Relaxed structures: Ag3VO4

Biaxial strain was applied to Ag3VO4 in the (001) plane. Positive strain is tensile. The atoms and the rest of the lattice relaxed, so that the only stress is the imposed one.

Ag3VO4 (C2/c), -0.75% biaxial strain in the (001) plane, relaxed in r2SCAN (doubtful: two programs disagree under PBEsol):
{"group": "C2/c", "cell": {"a": 10.006, "b": 4.947, "c": 10.275, "beta": 115.48}, "sites": [["Ag", "4a", 0, 0, 0], ["Ag", "8f", 0.2362, 0.4522, 0.0932], ["O", "8f", 0.0918, 0.3302, 0.3978], ["O", "8f", 0.1226, 0.2662, 0.7148], ["V", "4e", 0, 0.4662, 0.75]]}

Ag3VO4 (C2/c), -0.75% biaxial strain in the (001) plane, relaxed in PBEsol (doubtful: two programs disagree under PBEsol):
{"group": "C2/c", "cell": {"a": 9.82, "b": 4.968, "c": 10.086, "beta": 115.22}, "sites": [["Ag", "4a", 0, 0, 0], ["Ag", "8f", 0.2388, 0.4513, 0.0937], ["O", "8f", 0.0959, 0.3444, 0.397], ["O", "8f", 0.1227, 0.2491, 0.7079], ["V", "4e", 0, 0.4487, 0.75]]}

Ag3VO4 (C2/c), -2.25% biaxial strain in the (001) plane, relaxed in r2SCAN (doubtful: two programs disagree under PBEsol):
{"group": "C2/c", "cell": {"a": 9.855, "b": 4.873, "c": 10.415, "beta": 115.01}, "sites": [["Ag", "4a", 0, 0, 0], ["Ag", "8f", 0.2334, 0.452, 0.0911], ["O", "8f", 0.0902, 0.3291, 0.3969], ["O", "8f", 0.1256, 0.2632, 0.7173], ["V", "4e", 0, 0.4658, 0.75]]}

Ag3VO4 (C2/c), -2.25% biaxial strain in the (001) plane, relaxed in PBEsol (doubtful: two programs disagree under PBEsol):
{"group": "C2/c", "cell": {"a": 9.672, "b": 4.893, "c": 10.235, "beta": 114.97}, "sites": [["Ag", "4a", 0, 0, 0], ["Ag", "8f", 0.2351, 0.4502, 0.0911], ["O", "8f", 0.0927, 0.3376, 0.3972], ["O", "8f", 0.1267, 0.2515, 0.7127], ["V", "4e", 0, 0.4538, 0.75]]}

Ag3VO4 (C2/c), -2.25% biaxial strain in the (001) plane, other dimensions held, relaxed in r2SCAN:
{"group": "C2/c", "cell": {"a": 9.855, "b": 4.873, "c": 10.162, "beta": 115.15}, "sites": [["Ag", "4a", 0, 0, 0], ["Ag", "8f", 0.2354, 0.449, 0.0932], ["O", "8f", 0.0944, 0.329, 0.3972], ["O", "8f", 0.1229, 0.2618, 0.7113], ["V", "4e", 0, 0.4636, 0.75]]}

Ag3VO4 (C2/c), -2.25% biaxial strain in the (001) plane, other dimensions held, relaxed in PBEsol:
{"group": "C2/c", "cell": {"a": 9.672, "b": 4.893, "c": 9.978, "beta": 114.85}, "sites": [["Ag", "4a", 0, 0, 0], ["Ag", "8f", 0.237, 0.4481, 0.0932], ["O", "8f", 0.0963, 0.3362, 0.3974], ["O", "8f", 0.1248, 0.2521, 0.7076], ["V", "4e", 0, 0.4531, 0.75]]}
